Relaxed structures: FeCo3Pd3

In FeCo3Pd3, every Co atom was replaced by Mn, Ir or Pt. Each began in the structure of FeCo3Pd3, and the atoms and the lattice relaxed within its symmetry.

FePt3Pd3 (Cm), held on the lattice of FeCo3Pd3, spin-polarized, relaxed in PBEsol:
{"group": "Cm", "cell": {"a": 8.622, "b": 2.641, "c": 7.732, "beta": 94.55}, "sites": [["Fe", "2a", 0.2129, 0.5, 0.8573], ["Pd", "2a", 0.0068, 0, 0.9972], ["Pd", "2a", 0.288, 0, 0.1307], ["Pd", "2a", 0.3562, 0.5, 0.4272], ["Pt", "2a", 0.0733, 0.5, 0.2833], ["Pt", "2a", 0.1408, 0, 0.58], ["Pt", "2a", 0.4221, 0, 0.7243]]}
